Relaxed structures: K5F4Cl

In K5F4Cl, one K atom in 15 (site 2 of 3) was replaced by Ca, Sr or Ba. All runs used one cell of 30 atoms, in which the atoms and the lattice relaxed.

K5F4Cl (R-3m), relaxed in HSE06:
{"group": "R-3m", "cell": {"a": 3.922, "c": 48.387}, "sites": [["Cl", "3b", 0, 0, 0.5], ["F", "6c", 0, 0, 0.0933], ["F", "6c", 0, 0, 0.3023], ["K", "3a", 0, 0, 0], ["K", "6c", 0, 0, 0.2087], ["K", "6c", 0, 0, 0.3955]]}

Ca substituting for K (site 2 of 3) in K5F4Cl (R-3m), 1 in 15, relaxed in r2SCAN:
30
Lattice="5.8745 -3.3919 0.0001 0 -6.7838 0.0002 0 2.2617 -16.122" pbc="T T T"
K 3.902 -4.514 -16.041
K 1.972 -1.122 -16.041
K 0 2.245 -16.043
F 3.915 -6.783 -14.534
F 1.959 -3.391 -14.534
F 0 0 -14.535
K 1.955 -5.651 -13.087
K 0 -2.265 -13.096
K 3.92 -2.259 -13.087
F 0 -4.523 -11.531
F 3.918 -4.522 -11.536
F 1.957 -1.13 -11.536
K 3.899 -6.772 -10.125
K 1.976 -3.381 -10.125
K 0 -0.022 -10.125
Cl 1.875 -5.604 -7.999
Cl 0 -2.358 -7.998
Cl 4 -2.212 -7.999
Ca 0 -4.522 -6.179
K 3.916 -4.522 -6
K 1.958 -1.13 -6
F 4.285 -6.997 -4.926
F 1.589 -3.605 -4.926
F 0 0.427 -4.926
K 1.877 -5.606 -2.912
K 0 -2.355 -2.912
K 3.997 -2.214 -2.912
F 3.917 -4.522 -1.466
F 1.958 -1.13 -1.466
F 0 -4.523 -1.409

Ca substituting for K (site 2 of 3) in K5F4Cl (R-3m), 1 in 15, relaxed in PBEsol:
30
Lattice="5.8485 -3.3764 0.0001 0 -6.7528 0.0002 0 2.2513 -16.1068" pbc="T T T"
K 3.886 -4.494 -16.029
K 1.963 -1.117 -16.029
K 0 2.235 -16.031
F 3.898 -6.753 -14.519
F 1.951 -3.376 -14.519
F 0 0 -14.518
K 1.946 -5.625 -13.064
K 0 -2.255 -13.073
K 3.903 -2.248 -13.065
F 0 -4.502 -11.507
F 3.898 -4.501 -11.506
F 1.95 -1.125 -11.506
K 3.882 -6.742 -10.093
K 1.966 -3.366 -10.093
K 0 -0.021 -10.094
Cl 1.856 -5.573 -7.99
Cl 0 -2.358 -7.99
Cl 3.992 -2.197 -7.99
Ca 0 -4.502 -6.165
K 3.899 -4.502 -6.025
K 1.95 -1.125 -6.025
F 4.26 -6.961 -4.932
F 1.588 -3.585 -4.932
F 0 0.417 -4.932
K 1.874 -5.583 -2.917
K 0 -2.339 -2.917
K 3.975 -2.207 -2.917
F 3.899 -4.502 -1.476
F 1.949 -1.125 -1.476
F 0 -4.502 -1.426

Sr substituting for K (site 2 of 3) in K5F4Cl (R-3m), 1 in 15, relaxed in r2SCAN:
30
Lattice="5.9024 -3.4066 0.0002 0 -6.8132 0.0004 0 2.272 -16.1804" pbc="T T T"
K 0 -4.549 -16.098
K 3.928 -4.536 -16.096
K 1.975 -1.13 -16.096
F 3.935 -6.812 -14.603
F 1.968 -3.405 -14.603
F 0 0.002 -14.603
K 1.965 -5.675 -13.16
K 0 -2.272 -13.165
K 3.937 -2.269 -13.16
F 0 -4.542 -11.615
F 3.935 -4.541 -11.62
F 1.968 -1.135 -11.62
K 3.924 -6.806 -10.212
K 1.978 -3.4 -10.212
K 0 -0.013 -10.212
Cl 1.933 -5.658 -8.091
Cl 0 -2.311 -8.09
Cl 3.97 -2.251 -8.091
Sr 0 -4.543 -6.167
K 3.935 -4.543 -6.023
K 1.968 -1.136 -6.023
F 4.2 -6.966 -4.805
F 1.703 -3.56 -4.805
F 0 0.304 -4.805
K 1.925 -5.652 -2.885
K 0 -2.32 -2.886
K 3.978 -2.246 -2.885
F 3.935 -4.542 -1.458
F 1.967 -1.135 -1.458
F 0 -4.541 -1.423

Sr substituting for K (site 2 of 3) in K5F4Cl (R-3m), 1 in 15, relaxed in PBEsol:
30
Lattice="5.8746 -3.39 0.0004 0 -6.78 0.0008 0 2.2618 -16.16" pbc="T T T"
K 0 -4.526 -16.08
K 3.909 -4.513 -16.08
K 1.965 -1.123 -16.08
F 3.914 -6.779 -14.581
F 1.961 -3.388 -14.582
F 0 0.004 -14.581
K 1.956 -5.647 -13.131
K 0 -2.261 -13.137
K 3.918 -2.257 -13.131
F 0 -4.514 -11.581
F 3.918 -4.52 -11.584
F 1.957 -1.13 -11.585
K 3.906 -6.773 -10.171
K 1.968 -3.383 -10.172
K 0 -0.012 -10.173
Cl 1.915 -5.626 -8.074
Cl 0 -2.309 -8.073
Cl 3.959 -2.236 -8.075
Sr 0 -4.521 -6.158
K 3.916 -4.52 -6.039
K 1.959 -1.13 -6.039
F 4.181 -6.933 -4.815
F 1.694 -3.543 -4.815
F 0 0.303 -4.815
K 1.915 -5.624 -2.893
K 0 -2.308 -2.894
K 3.959 -2.234 -2.893
F 3.917 -4.519 -1.475
F 1.958 -1.129 -1.475
F 0 -4.519 -1.441

Ba substituting for K (site 2 of 3) in K5F4Cl (R-3m), 1 in 15, relaxed in r2SCAN:
30
Lattice="5.9176 -3.4155 0.0003 0 -6.8309 0.0007 0 2.2786 -16.2604" pbc="T T T"
K 3.948 -4.554 -16.179
K 0 -4.549 -16.18
K 1.97 -1.138 -16.179
F 3.945 -6.83 -14.705
F 1.973 -3.414 -14.705
F 0 0.002 -14.706
K 1.972 -5.691 -13.256
K 0 -2.276 -13.254
K 3.946 -2.275 -13.256
F 0 -4.551 -11.731
F 3.947 -4.553 -11.736
F 1.971 -1.138 -11.736
K 3.941 -6.828 -10.315
K 1.977 -3.412 -10.316
K 0 -0.004 -10.316
Cl 1.975 -5.693 -8.208
Cl 0 -2.273 -8.209
Cl 3.942 -2.278 -8.209
Ba 0 -4.554 -6.11
K 3.945 -4.554 -6.072
K 1.973 -1.138 -6.072
F 4.091 -6.915 -4.634
F 1.826 -3.5 -4.635
F 0 0.17 -4.634
K 1.985 -5.699 -2.865
K 0 -2.262 -2.865
K 3.933 -2.284 -2.865
F 0 -4.554 -1.457
F 3.945 -4.554 -1.44
F 1.973 -1.138 -1.44

Ba substituting for K (site 2 of 3) in K5F4Cl (R-3m), 1 in 15, relaxed in PBEsol:
30
Lattice="5.8936 -3.4016 0.0005 0 -6.8032 0.001 0 2.2702 -16.2527" pbc="T T T"
K 0 -4.532 -16.169
K 3.93 -4.534 -16.168
K 1.964 -1.132 -16.169
F 3.93 -6.801 -14.686
F 1.964 -3.399 -14.687
F 0 0.002 -14.687
K 1.964 -5.667 -13.231
K 0 -2.267 -13.23
K 3.93 -2.265 -13.231
F 0 -4.533 -11.696
F 3.929 -4.534 -11.7
F 1.965 -1.132 -11.7
K 3.925 -6.799 -10.279
K 1.969 -3.397 -10.28
K 0 -0.004 -10.28
Cl 1.962 -5.666 -8.194
Cl 0 -2.269 -8.194
Cl 3.932 -2.265 -8.195
Ba 0 -4.535 -6.129
K 3.929 -4.535 -6.093
K 1.965 -1.133 -6.093
F 4.087 -6.894 -4.688
F 1.806 -3.493 -4.688
F 0 0.184 -4.689
K 1.968 -5.671 -2.873
K 0 -2.264 -2.873
K 3.926 -2.269 -2.874
F 0 -4.535 -1.46
F 3.929 -4.535 -1.456
F 1.965 -1.134 -1.456
